Crystal record: Pb5ZnS3Te3 (P3m1)

Pb5ZnS3Te3 was derived from Pb5CdS3Te3 (P3m1; itself made from PbTe by substitution) by replacing Cd by Zn.

How was it computed?
We optimised the atoms and lattice with plane-wave r2SCAN in VASP, keeping the symmetry. We then ran G0W0@r2SCAN (VASP) on the result.

Computing times, on virtual CPUs of a shared Intel Xeon server
Method | k-points | One run
r2SCAN (VASP) | 6×6×1 | 4.2 min on 2 CPUs
r2SCANh (VASP) | 4×4×1 | 90 s on 16 CPUs
HSE06 (VASP) | 4×4×1 | 83 s on 16 CPUs
G0W0@r2SCAN (VASP) | 4×4×1 | 33 min on 16 CPUs
evGW0@r2SCAN (VASP) | 3×3×1 | 19 min on 16 CPUs
One run is the wall time to compute the 12-atom cell from scratch, at fixed geometry with those k-points, plus any analysis of its bands, orbitals and charges, which differs between methods.

A machine-learned potential finds that this structure, once disturbed, distorts and gains at least 61 meV per atom. The G0W0@r2SCAN k-mesh misses a band edge, which was reached by a step of 0.09 eV along the r2SCAN bands. Spin-orbit coupling is left out of the properties listed below, though the crystal holds Pb and Te. The formation energy's elemental references include the S8 molecule. Optical values are for the mean permittivity over polarisations, from direct transitions, broadened by 0.1 eV or more, and lack excitons, local fields and phonons. They have a k-mesh of their own (8×8×2), which can leave them a few per cent off. For G0W0@r2SCAN they come from the transitions of r2SCAN, all moved by the difference between the direct gaps, which can jump by a few tenths of an eV where that gap changes its k-point or its bands. The onset of absorption is not the band gap. In tests on known crystals, it was typically 23% too low in PBEsol and 8% too low in r2SCAN.

What does the calculation predict?
Band gap (eV): r2SCAN gives 0.82, G0W0@r2SCAN gives 0.97
Formation energy (eV/atom): r2SCAN gives −0.511
Volume per atom (Å³): r2SCAN gives 29.38
Onset of strong absorption (10 per μm), in eV: r2SCAN gives 1.70, G0W0@r2SCAN gives 1.82

In r2SCAN the gap is indirect; the valence edge is mainly Te p, Pb s and S p. The self-consistent evGW0@r2SCAN in the program VASP gives a band gap of 0.99 eV. WC in the program GPAW disagrees on the band gap, giving 0.23 eV. PBEsol in the program VASP disagrees on the band gap, giving 0.24 eV.

What is known of its stability?
At 0 K, the machine-learned potential SevenNet-l3i5 finds it unstable, with imaginary vibration at the zone centre (down to 46i cm⁻¹).

Where are the atoms?
data_Pb5ZnS3Te3
_symmetry_space_group_name_H-M 'P3m1'
_symmetry_Int_Tables_number 156
_cell_length_a 4.324
_cell_length_b 4.324
_cell_length_c 21.776
_cell_angle_alpha 90
_cell_angle_beta 90
_cell_angle_gamma 120
loop_
_atom_site_label
_atom_site_fract_x
_atom_site_fract_y
_atom_site_fract_z
S1 0.3333 0.6667 0.1774
S2 0.6667 0.3333 0.3351
S3 0 0 0.4927
Zn1 0.6667 0.3333 0.575
Te1 0 0 0.0073
Te2 0.3333 0.6667 0.6252
Te3 0.6667 0.3333 0.8186
Pb1 0.6667 0.3333 0.1128
Pb2 0 0 0.27
Pb3 0.3333 0.6667 0.4274
Pb4 0 0 0.7348
Pb5 0.3333 0.6667 0.9236